Orthorhombic Li3Sc3Ag3AlGa2 from first principles

Li3Sc3Ag3AlGa2 was modelled from LiScAuAl (F-43m) by replacing Au by Ag, then replacing 66.7% of the Al by Ga in an ordered pattern.

Method
We optimised the atoms and lattice with plane-wave r2SCAN in our DFT code, keeping the symmetry. For comparison we relaxed it with PBEsol (our DFT code) and the machine-learned potential MACE-MPA-0.

Computing times, on virtual CPUs of a shared AMD EPYC server
Method | k-points | One run
r2SCAN (our DFT code) | 6×6×6 | 1.9 min on 1 CPU
PBEsol (our DFT code) | 6×6×6 | 78 s on 1 CPU
SCAN (VASP) | 6×6×6 | not given
HSE06 (our DFT code) | 4×4×4 | 2.3 min on 2 CPUs
MACE-MPA-0 | n/a | under 1 s on 1 CPU
One run is the wall time to compute the 12-atom cell from scratch, at fixed geometry with those k-points, plus any analysis of its bands, orbitals and charges, which differs between methods. Semilocal runs correct the energies, forces and stresses of HSE06 (our DFT code) for a coarse k-mesh, and a single run's time leaves them out.

Structure
Orthorhombic, Imm2 (No. 44), with a = 4.543 Å, b = 13.633 Å, c = 6.427 Å
Li 4d (0, 0.1681, 0.998), 2b (0, 1/2, 0.004)
Ga 4d (0, 0.3333, 0.250)
Al 2a (0, 0, 0.250)
Sc 4d (0, 0.3326, 0.749), 2a (0, 0, 0.752)
Ag 4d (0, 0.1649, 0.498), 2b (1/2, 0, 0.004)

Properties
Property | Method and value
Band gap (eV) | r2SCAN gives 0.04, PBEsol gives 0.05
Formation energy (eV/atom) | r2SCAN gives −0.386, PBEsol gives −0.397, MACE-MPA-0 gives −0.329
Volume per atom (Å³) | r2SCAN gives 16.59, PBEsol gives 16.22, MACE-MPA-0 gives 16.94
Bulk modulus (GPa) | PBEsol gives 83, MACE-MPA-0 gives 71
Shear modulus (GPa) | PBEsol gives 49, MACE-MPA-0 gives 31
Debye temperature from elasticity (K) | PBEsol gives 389, MACE-MPA-0 gives 313

The r2SCAN gap is so narrow that the bands may be crossed or inverted.

Stability
At 0 K, r2SCAN finds no imaginary vibration at the zone centre.